Relaxed structures: TiBiFe2O6

In TiBiFe2O6, every Fe atom was replaced by Al or Ru. Each began in the structure of TiBiFe2O6, and the atoms and the lattice relaxed within its symmetry.

TiBiAl2O6 (R3), held on the lattice of TiBiFe2O6, spin-polarized, relaxed in PBE:
{"group": "R3", "cell": {"a": 5.333, "c": 14.358}, "sites": [["Al", "3a", 0, 0, 0.2868], ["Al", "3a", 0, 0, 0.7751], ["Bi", "3a", 0, 0, 0.5033], ["O", "9b", 0.0076, 0.3885, 0.0467], ["O", "9b", 0.0149, 0.5715, 0.5535], ["Ti", "3a", 0, 0, 0.9802]]}
